Relaxed structures: GaAl3N4

Hydrostatic pressure was applied to GaAl3N4. The atoms and the lattice relaxed at each pressure.

GaAl3N4 (P-4m2), relaxed in PBEsol+D3 (GPAW):
{"group": "P-4m2", "cell": {"a": 3.124, "c": 8.808}, "sites": [["Al", "1a", 0, 0, 0], ["Al", "2f", 0.5, 0.5, 0.2448], ["Ga", "1d", 0, 0, 0.5], ["N", "2g", 0, 0.5, 0.3654], ["N", "2g", 0, 0.5, 0.8774]]}

GaAl3N4 (P-4m2), at 5 GPa, relaxed in PBEsol (VASP):
{"group": "P-4m2", "cell": {"a": 3.095, "c": 8.723}, "sites": [["Al", "1a", 0, 0, 0], ["Al", "2f", 0.5, 0.5, 0.2464], ["Ga", "1d", 0, 0, 0.5], ["N", "2g", 0, 0.5, 0.3682], ["N", "2g", 0, 0.5, 0.8767]]}

GaAl3N4 (P-4m2), at 5 GPa, relaxed in PBEsol+D3 (GPAW):
{"group": "P-4m2", "cell": {"a": 3.1, "c": 8.739}, "sites": [["Al", "1a", 0, 0, 0], ["Al", "2f", 0.5, 0.5, 0.2447], ["Ga", "1d", 0, 0, 0.5], ["N", "2g", 0, 0.5, 0.3651], ["N", "2g", 0, 0.5, 0.8775]]}

GaAl3N4 (P-4m2), at 5 GPa, relaxed in r2SCAN (VASP):
{"group": "P-4m2", "cell": {"a": 3.092, "c": 8.72}, "sites": [["Al", "1a", 0, 0, 0], ["Al", "2f", 0.5, 0.5, 0.2458], ["Ga", "1d", 0, 0, 0.5], ["N", "2g", 0, 0.5, 0.3672], ["N", "2g", 0, 0.5, 0.877]]}

GaAl3N4 (P-4m2), at 10 GPa, relaxed in PBEsol (VASP):
{"group": "P-4m2", "cell": {"a": 3.073, "c": 8.657}, "sites": [["Al", "1a", 0, 0, 0], ["Al", "2f", 0.5, 0.5, 0.2463], ["Ga", "1d", 0, 0, 0.5], ["N", "2g", 0, 0.5, 0.3682], ["N", "2g", 0, 0.5, 0.8767]]}

GaAl3N4 (P-4m2), at 10 GPa, relaxed in PBEsol+D3 (GPAW):
{"group": "P-4m2", "cell": {"a": 3.079, "c": 8.676}, "sites": [["Al", "1a", 0, 0, 0], ["Al", "2f", 0.5, 0.5, 0.2445], ["Ga", "1d", 0, 0, 0.5], ["N", "2g", 0, 0.5, 0.3649], ["N", "2g", 0, 0.5, 0.8776]]}

GaAl3N4 (P-4m2), at 10 GPa, relaxed in r2SCAN (VASP):
{"group": "P-4m2", "cell": {"a": 3.071, "c": 8.656}, "sites": [["Al", "1a", 0, 0, 0], ["Al", "2f", 0.5, 0.5, 0.2458], ["Ga", "1d", 0, 0, 0.5], ["N", "2g", 0, 0.5, 0.3671], ["N", "2g", 0, 0.5, 0.877]]}

GaAl3N4 (P-4m2), at 15 GPa, relaxed in PBEsol (VASP):
{"group": "P-4m2", "cell": {"a": 3.053, "c": 8.596}, "sites": [["Al", "1a", 0, 0, 0], ["Al", "2f", 0.5, 0.5, 0.2462], ["Ga", "1d", 0, 0, 0.5], ["N", "2g", 0, 0.5, 0.3681], ["N", "2g", 0, 0.5, 0.8767]]}

GaAl3N4 (P-4m2), at 15 GPa, relaxed in PBEsol+D3 (GPAW):
{"group": "P-4m2", "cell": {"a": 3.06, "c": 8.617}, "sites": [["Al", "1a", 0, 0, 0], ["Al", "2f", 0.5, 0.5, 0.2443], ["Ga", "1d", 0, 0, 0.5], ["N", "2g", 0, 0.5, 0.3647], ["N", "2g", 0, 0.5, 0.8777]]}

GaAl3N4 (P-4m2), at 15 GPa, relaxed in r2SCAN (VASP):
{"group": "P-4m2", "cell": {"a": 3.051, "c": 8.6}, "sites": [["Al", "1a", 0, 0, 0], ["Al", "2f", 0.5, 0.5, 0.2457], ["Ga", "1d", 0, 0, 0.5], ["N", "2g", 0, 0.5, 0.3671], ["N", "2g", 0, 0.5, 0.877]]}

GaAl3N4 (P-4m2), at 20 GPa, relaxed in PBEsol (VASP):
{"group": "P-4m2", "cell": {"a": 3.034, "c": 8.539}, "sites": [["Al", "1a", 0, 0, 0], ["Al", "2f", 0.5, 0.5, 0.2462], ["Ga", "1d", 0, 0, 0.5], ["N", "2g", 0, 0.5, 0.368], ["N", "2g", 0, 0.5, 0.8768]]}

GaAl3N4 (P-4m2), at 20 GPa, relaxed in PBEsol+D3 (GPAW):
{"group": "P-4m2", "cell": {"a": 3.042, "c": 8.563}, "sites": [["Al", "1a", 0, 0, 0], ["Al", "2f", 0.5, 0.5, 0.2442], ["Ga", "1d", 0, 0, 0.5], ["N", "2g", 0, 0.5, 0.3645], ["N", "2g", 0, 0.5, 0.8778]]}

GaAl3N4 (P-4m2), at 20 GPa, relaxed in r2SCAN (VASP):
{"group": "P-4m2", "cell": {"a": 3.032, "c": 8.548}, "sites": [["Al", "1a", 0, 0, 0], ["Al", "2f", 0.5, 0.5, 0.2456], ["Ga", "1d", 0, 0, 0.5], ["N", "2g", 0, 0.5, 0.367], ["N", "2g", 0, 0.5, 0.8771]]}
